Relaxed structures: ZnTe

One point defect at a time was put into ZnTe: Zn vacancy; Te vacancy; Zn interstitial. The perfect cell has 36 atoms. Its lattice was held, and the atoms relaxed.

A neutral Zn vacancy in ZnTe (P63mc), 36-atom cell, relaxed in PBE (Quantum ESPRESSO):
{"group": "R3m", "cell": {"a": 13.072, "c": 21.513}, "sites": [["Te", "3a", 0, 0, 0.004], ["Te", "3a", 0, 0, 0.3475], ["Te", "3a", 0, 0, 0.6807], ["Te", "9b", 0.2109, 0.1054, 0.8483], ["Te", "9b", 0.222, 0.4441, 0.8474], ["Te", "9b", 0.2222, 0.4444, 0.18], ["Te", "18c", 0.002, 0.3339, 0.6804], ["Zn", "3a", 0, 0, 0.2231], ["Zn", "3a", 0, 0, 0.5563], ["Zn", "9b", 0.2116, 0.1058, 0.0559], ["Zn", "9b", 0.2215, 0.443, 0.0548], ["Zn", "9b", 0.2215, 0.443, 0.3921], ["Zn", "18c", 0.0054, 0.3362, 0.5552]]}

A neutral Te vacancy in ZnTe (P63mc), 36-atom cell, relaxed in PBE (Quantum ESPRESSO):
35
Lattice="0 7.547 7.171 -6.5359 3.7735 -7.171 -6.5359 -3.7735 7.171" pbc="T T T"
Te -8.67 2.622 -4.452
Te -4.416 2.495 -4.448
Zn -7.39 4.985 -3.556
Te -8.692 5.026 -1.003
Te -10.863 1.221 -0.897
Te -2.305 1.233 -0.873
Te -6.589 1.259 -0.865
Te -4.386 5.019 -0.894
Te -6.554 8.742 -0.856
Zn -8.727 2.593 0.073
Zn -6.573 6.155 0.092
Zn -4.484 2.575 0.157
Te -6.582 -1.242 2.729
Te -8.996 2.454 2.732
Te -6.588 6.228 2.748
Te -10.857 6.339 2.656
Te -2.28 6.252 2.7
Te -4.287 2.396 2.771
Zn -6.625 1.359 3.516
Zn -11.429 1.297 3.566
Zn -8.762 4.946 3.625
Zn -4.451 4.876 3.609
Zn -6.598 8.753 3.599
Te -6.561 1.314 6.254
Te -8.742 5.025 6.306
Te -4.376 5.048 6.298
Zn -6.583 -1.282 6.546
Zn -4.314 2.519 7.118
Zn -8.768 2.509 7.189
Zn -10.935 6.241 7.238
Zn -6.564 6.295 7.216
Zn -2.168 6.257 7.238
Zn -4.321 5.119 10.747
Zn -8.776 5.022 10.773
Zn -6.547 1.786 10.944

A neutral Zn interstitial in ZnTe (P63mc), 36-atom cell, relaxed in PBE (Quantum ESPRESSO):
{"group": "R3m", "cell": {"a": 13.072, "c": 21.513}, "sites": [["Te", "9b", 0.1085, 0.5542, 0.2919], ["Te", "9b", 0.1102, 0.5551, 0.6246], ["Te", "9b", 0.1106, 0.2212, 0.2912], ["Te", "9b", 0.2194, 0.4388, 0.4596], ["Te", "9b", 0.2216, 0.1108, 0.1244], ["Te", "9b", 0.2219, 0.4437, 0.1248], ["Zn", "3a", 0, 0, 0.7226], ["Zn", "9b", 0.1087, 0.2174, 0.5013], ["Zn", "9b", 0.1102, 0.5551, 0.5001], ["Zn", "9b", 0.1107, 0.2215, 0.1669], ["Zn", "9b", 0.2198, 0.1099, 0.9999], ["Zn", "9b", 0.2215, 0.1107, 0.3337], ["Zn", "9b", 0.2216, 0.4431, 0.3339]]}
